Relaxed structures: FeSb2

Films of FeSb2 with (010) faces were cut to different thicknesses. Each has the bulk's composition, and bare surfaces. The in-plane lattice was held at the bulk's, and all atoms relaxed.

FeSb2 (Pnnm), relaxed in PBEsol (VASP):
{"group": "Pnnm", "cell": {"a": 5.775, "b": 6.428, "c": 3.118}, "sites": [["Fe", "2a", 0, 0, 0], ["Sb", "4g", 0.1913, 0.3532, 0]]}

The (010) surface of FeSb2 (Pnnm), 6.4 Å film, spin-polarized, relaxed in PBEsol (VASP):
6
Lattice="5.7755 0 0 0 3.1184 0 0 0 18.1007" pbc="T T F"
Sb 1.716 1.559 6.405
Fe 0.053 0 7.526
Sb 4.007 1.559 8.305
Sb 1.119 0 9.796
Fe 2.94 1.559 10.575
Sb 4.604 0 11.696

The (010) surface of FeSb2 (Pnnm), 9.6 Å film, spin-polarized, relaxed in PBEsol (VASP):
9
Lattice="5.7755 0 0 0 3.1184 0 0 0 21.3146" pbc="T T F"
Sb 1.681 1.559 6.405
Fe 0.002 0 7.506
Sb 3.954 1.559 8.348
Sb 1.149 0 9.748
Fe 2.888 1.559 10.657
Sb 4.627 0 11.567
Sb 1.822 1.559 12.967
Fe 5.774 0 13.809
Sb 4.094 1.559 14.909

The (010) surface of FeSb2 (Pnnm), 12.9 Å film, spin-polarized, relaxed in PBEsol (VASP) (doubtful):
12
Lattice="5.7755 0 0 0 3.1184 0 0 0 24.5284" pbc="T T F"
Sb 1.711 1.559 6.409
Fe 0.033 0 7.516
Sb 3.981 1.559 8.361
Sb 1.153 0 9.761
Fe 2.904 1.559 10.662
Sb 4.655 0 11.603
Sb 1.768 1.559 12.926
Fe 0.016 0 13.866
Sb 4.041 1.559 14.767
Sb 1.094 0 16.168
Fe 2.921 1.559 17.012
Sb 4.599 0 18.119

The (010) surface of FeSb2 (Pnnm), 16.1 Å film, spin-polarized, relaxed in PBEsol (VASP):
15
Lattice="5.7755 0 0 0 3.1184 0 0 0 27.7423" pbc="T T F"
Sb 1.701 1.559 6.412
Fe 0.018 0 7.504
Sb 3.981 1.559 8.371
Sb 1.126 0 9.761
Fe 2.884 1.559 10.652
Sb 4.641 0 11.611
Sb 1.782 1.559 12.933
Fe 0 0 13.871
Sb 3.994 1.559 14.809
Sb 1.134 0 16.131
Fe 2.891 1.559 17.09
Sb 4.65 0 17.982
Sb 1.795 1.559 19.371
Fe 5.758 0 20.239
Sb 4.074 1.559 21.33
